Relaxed structures: Cd2Hg2STe3

In Cd2Hg2STe3, every Cd atom was replaced by Mg, Zn or Pb. Each began in the structure of Cd2Hg2STe3, and the atoms and the lattice relaxed within its symmetry.

Cd2Hg2STe3 (P3m1), relaxed in TM (VASP):
{"group": "P3m1", "cell": {"a": 4.502, "c": 14.712}, "sites": [["Cd", "1a", 0, 0, 0.7676], ["Cd", "1c", "2/3", "1/3", 0.5067], ["Hg", "1a", 0, 0, 0.2457], ["Hg", "1c", "2/3", "1/3", 0.9816], ["S", "1a", 0, 0, 0.94], ["Te", "1a", 0, 0, 0.4366], ["Te", "1c", "2/3", "1/3", 0.1745], ["Te", "1c", "2/3", "1/3", 0.6973]]}

Cd2Hg2STe3 (P3m1), relaxed in TPSSh (VASP):
{"group": "P3m1", "cell": {"a": 4.559, "c": 14.841}, "sites": [["Cd", "1a", 0, 0, 0.7664], ["Cd", "1c", "2/3", "1/3", 0.5061], ["Hg", "1a", 0, 0, 0.2456], ["Hg", "1c", "2/3", "1/3", 0.9833], ["S", "1a", 0, 0, 0.9387], ["Te", "1a", 0, 0, 0.4369], ["Te", "1c", "2/3", "1/3", 0.1758], ["Te", "1c", "2/3", "1/3", 0.6971]]}

Mg2Hg2STe3 (P3m1), relaxed in PBEsol (our DFT code):
{"group": "P3m1", "cell": {"a": 4.469, "c": 14.515}, "sites": [["Hg", "1a", 0, 0, 0.2469], ["Hg", "1c", "2/3", "1/3", 0.9793], ["Mg", "1a", 0, 0, 0.7683], ["Mg", "1c", "2/3", "1/3", 0.5071], ["S", "1a", 0, 0, 0.9363], ["Te", "1a", 0, 0, 0.4396], ["Te", "1c", "2/3", "1/3", 0.1741], ["Te", "1c", "2/3", "1/3", 0.6985]]}

Mg2Hg2STe3 (P3m1), relaxed in TPSSh (VASP):
{"group": "P3m1", "cell": {"a": 4.531, "c": 14.599}, "sites": [["Hg", "1a", 0, 0, 0.2474], ["Hg", "1c", "2/3", "1/3", 0.9813], ["Mg", "1a", 0, 0, 0.7662], ["Mg", "1c", "2/3", "1/3", 0.5069], ["S", "1a", 0, 0, 0.9333], ["Te", "1a", 0, 0, 0.4413], ["Te", "1c", "2/3", "1/3", 0.1754], ["Te", "1c", "2/3", "1/3", 0.6982]]}

Mg2Hg2STe3 (P3m1), relaxed in HSE06 (our DFT code):
{"group": "P3m1", "cell": {"a": 4.499, "c": 14.588}, "sites": [["Hg", "1a", 0, 0, 0.2473], ["Hg", "1c", "2/3", "1/3", 0.982], ["Mg", "1a", 0, 0, 0.7668], ["Mg", "1c", "2/3", "1/3", 0.5068], ["S", "1a", 0, 0, 0.9338], ["Te", "1a", 0, 0, 0.4403], ["Te", "1c", "2/3", "1/3", 0.1752], ["Te", "1c", "2/3", "1/3", 0.6978]]}

Zn2Hg2STe3 (P3m1), relaxed in PBEsol (our DFT code):
{"group": "P3m1", "cell": {"a": 4.324, "c": 14.228}, "sites": [["Hg", "1a", 0, 0, 0.2571], ["Hg", "1c", "2/3", "1/3", 0.9756], ["S", "1a", 0, 0, 0.9226], ["Te", "1a", 0, 0, 0.4519], ["Te", "1c", "2/3", "1/3", 0.173], ["Te", "1c", "2/3", "1/3", 0.6974], ["Zn", "1a", 0, 0, 0.7597], ["Zn", "1c", "2/3", "1/3", 0.5127]]}

Zn2Hg2STe3 (P3m1), relaxed in TM (VASP):
{"group": "P3m1", "cell": {"a": 4.33, "c": 14.266}, "sites": [["Hg", "1a", 0, 0, 0.2587], ["Hg", "1c", "2/3", "1/3", 0.9763], ["S", "1a", 0, 0, 0.922], ["Te", "1a", 0, 0, 0.4528], ["Te", "1c", "2/3", "1/3", 0.1732], ["Te", "1c", "2/3", "1/3", 0.6965], ["Zn", "1a", 0, 0, 0.7593], ["Zn", "1c", "2/3", "1/3", 0.5112]]}

Zn2Hg2STe3 (P3m1), relaxed in HSE06 (our DFT code):
{"group": "P3m1", "cell": {"a": 4.377, "c": 14.312}, "sites": [["Hg", "1a", 0, 0, 0.2552], ["Hg", "1c", "2/3", "1/3", 0.9797], ["S", "1a", 0, 0, 0.9231], ["Te", "1a", 0, 0, 0.4502], ["Te", "1c", "2/3", "1/3", 0.1746], ["Te", "1c", "2/3", "1/3", 0.6967], ["Zn", "1a", 0, 0, 0.7594], ["Zn", "1c", "2/3", "1/3", 0.511]]}

Pb2Hg2STe3 (P3m1), unstable to distortion according to a learned potential, relaxed in PBEsol (our DFT code):
{"group": "P3m1", "cell": {"a": 4.442, "c": 16.937}, "sites": [["Hg", "1a", 0, 0, 0.2318], ["Hg", "1c", "2/3", "1/3", 0.0007], ["Pb", "1a", 0, 0, 0.7883], ["Pb", "1c", "2/3", "1/3", 0.4962], ["S", "1a", 0, 0, 0.9676], ["Te", "1a", 0, 0, 0.4014], ["Te", "1c", "2/3", "1/3", 0.1729], ["Te", "1c", "2/3", "1/3", 0.6912]]}

Pb2Hg2STe3 (P3m1), unstable to distortion according to a learned potential, relaxed in TM (VASP):
{"group": "P3m1", "cell": {"a": 4.424, "c": 17.2}, "sites": [["Hg", "1a", 0, 0, 0.2323], ["Hg", "1c", "2/3", "1/3", 0.0018], ["Pb", "1a", 0, 0, 0.7887], ["Pb", "1c", "2/3", "1/3", 0.4955], ["S", "1a", 0, 0, 0.9691], ["Te", "1a", 0, 0, 0.3995], ["Te", "1c", "2/3", "1/3", 0.1722], ["Te", "1c", "2/3", "1/3", 0.6908]]}

Pb2Hg2STe3 (P3m1), unstable to distortion according to a learned potential, relaxed in TPSSh (VASP):
{"group": "P3m1", "cell": {"a": 4.51, "c": 17.292}, "sites": [["Hg", "1a", 0, 0, 0.2307], ["Hg", "1c", "2/3", "1/3", 0.0032], ["Pb", "1a", 0, 0, 0.7861], ["Pb", "1c", "2/3", "1/3", 0.4936], ["S", "1a", 0, 0, 0.9692], ["Te", "1a", 0, 0, 0.401], ["Te", "1c", "2/3", "1/3", 0.1749], ["Te", "1c", "2/3", "1/3", 0.6913]]}

Pb2Hg2STe3 (P3m1), unstable to distortion according to a learned potential, relaxed in HSE06 (our DFT code):
{"group": "P3m1", "cell": {"a": 4.469, "c": 17.378}, "sites": [["Hg", "1a", 0, 0, 0.2305], ["Hg", "1c", "2/3", "1/3", 0.0038], ["Pb", "1a", 0, 0, 0.7859], ["Pb", "1c", "2/3", "1/3", 0.4922], ["S", "1a", 0, 0, 0.971], ["Te", "1a", 0, 0, 0.4], ["Te", "1c", "2/3", "1/3", 0.1749], ["Te", "1c", "2/3", "1/3", 0.6917]]}

Pb2Hg2STe3 (P3m1), held on the lattice of Cd2Hg2STe3, relaxed in r2SCAN (our DFT code):
{"group": "P3m1", "cell": {"a": 4.532, "c": 14.815}, "sites": [["Hg", "1a", 0, 0, 0.2172], ["Hg", "1c", "2/3", "1/3", 0.9787], ["Pb", "1a", 0, 0, 0.7967], ["Pb", "1c", "2/3", "1/3", 0.4982], ["S", "1a", 0, 0, 0.9843], ["Te", "1a", 0, 0, 0.4043], ["Te", "1c", "2/3", "1/3", 0.1704], ["Te", "1c", "2/3", "1/3", 0.7001]]}

Pb2Hg2STe3 (P3m1), held on the lattice of Cd2Hg2STe3, relaxed in PBEsol (our DFT code):
{"group": "P3m1", "cell": {"a": 4.486, "c": 14.668}, "sites": [["Hg", "1a", 0, 0, 0.2166], ["Hg", "1c", "2/3", "1/3", 0.9718], ["Pb", "1a", 0, 0, 0.8004], ["Pb", "1c", "2/3", "1/3", 0.5001], ["S", "1a", 0, 0, 0.9886], ["Te", "1a", 0, 0, 0.4042], ["Te", "1c", "2/3", "1/3", 0.1665], ["Te", "1c", "2/3", "1/3", 0.7018]]}

Pb2Hg2STe3 (P3m1), held on the lattice of Cd2Hg2STe3, relaxed in TM (VASP):
{"group": "P3m1", "cell": {"a": 4.502, "c": 14.711}, "sites": [["Hg", "1a", 0, 0, 0.2154], ["Hg", "1c", "2/3", "1/3", 0.9663], ["Pb", "1a", 0, 0, 0.8033], ["Pb", "1c", "2/3", "1/3", 0.5011], ["S", "1a", 0, 0, 0.9917], ["Te", "1a", 0, 0, 0.4039], ["Te", "1c", "2/3", "1/3", 0.1648], ["Te", "1c", "2/3", "1/3", 0.7034]]}

Pb2Hg2STe3 (P3m1), held on the lattice of Cd2Hg2STe3, relaxed in TPSSh (VASP):
{"group": "P3m1", "cell": {"a": 4.559, "c": 14.841}, "sites": [["Hg", "1a", 0, 0, 0.2164], ["Hg", "1c", "2/3", "1/3", 0.9782], ["Pb", "1a", 0, 0, 0.7969], ["Pb", "1c", "2/3", "1/3", 0.498], ["S", "1a", 0, 0, 0.9853], ["Te", "1a", 0, 0, 0.4044], ["Te", "1c", "2/3", "1/3", 0.1703], ["Te", "1c", "2/3", "1/3", 0.7006]]}

Pb2Hg2STe3 (P3m1), held on the lattice of Cd2Hg2STe3, relaxed in HSE06 (our DFT code):
{"group": "P3m1", "cell": {"a": 4.54, "c": 14.734}, "sites": [["Hg", "1a", 0, 0, 0.2173], ["Hg", "1c", "2/3", "1/3", 0.9823], ["Pb", "1a", 0, 0, 0.7945], ["Pb", "1c", "2/3", "1/3", 0.4969], ["S", "1a", 0, 0, 0.9824], ["Te", "1a", 0, 0, 0.4048], ["Te", "1c", "2/3", "1/3", 0.1724], ["Te", "1c", "2/3", "1/3", 0.6993]]}
